Crystal record: Pb2BiVO6 (Pmm2)

The starting structure is that of PbTiO3 (P4mm), with Ti replaced by equal parts of Bi and V in one ordered arrangement.

PBEsol: plane-wave DFT (VASP), gave the structure
MACE-MPA-0: machine-learned potential, relaxed for itself
LAK: meta-GGA DFT (VASP), at the PBEsol geometry

Computing times, on virtual CPUs of a shared server
Method | k-points | One run
PBEsol (VASP) | 8×4×6 | 2.3 min on 4 CPUs
LAK (VASP) | 8×4×6 | 5.6 min on 2 CPUs
MACE-MPA-0 | n/a | under 1 s on 1 CPU
One run is the wall time to compute the 10-atom cell from scratch, at fixed geometry with those k-points, plus any analysis of its bands, orbitals and charges, which differs between methods.

A machine-learned potential finds that this structure, once disturbed, distorts and gains at least 71 meV per atom. Spin-orbit coupling is left out of the properties listed below, though the crystal holds Bi and Pb.

The crystal is orthorhombic (Pmm2). Its primitive cell in POSCAR format:
Pb2BiVO6
1.0
3.7909 0 0
0 7.615 0
0 0 5.5332
O V Pb Bi
6 1 2 1
Direct
0.5 0.7761 0.5385
0 0 0.4975
0.5 0 0.1229
0.5 0.2239 0.5385
0 0.5 0.5596
0.5 0.5 0.9466
0.5 0 0.4191
0 0.7361 0.8212
0 0.2639 0.8212
0.5 0.5 0.3546

V has 5 O at 1.64 to 1.94 Å; Bi has 5 O at 2.21 to 2.34 Å; Pb has 6 O at 2.31 to 2.70 Å.

Property | Method and value
Band gap (eV) | PBEsol gives 0.85, LAK gives 1.07
Formation energy (eV/atom) | PBEsol gives −1.586
Volume per atom (Å³) | PBEsol gives 15.97, MACE-MPA-0 gives 17.30

In PBEsol the gap is indirect; the valence edge is mainly O p; the conduction edge is mainly V d.

At 0 K, MACE-MPA-0 finds it unstable, with imaginary vibration at the zone centre (down to 165i cm⁻¹).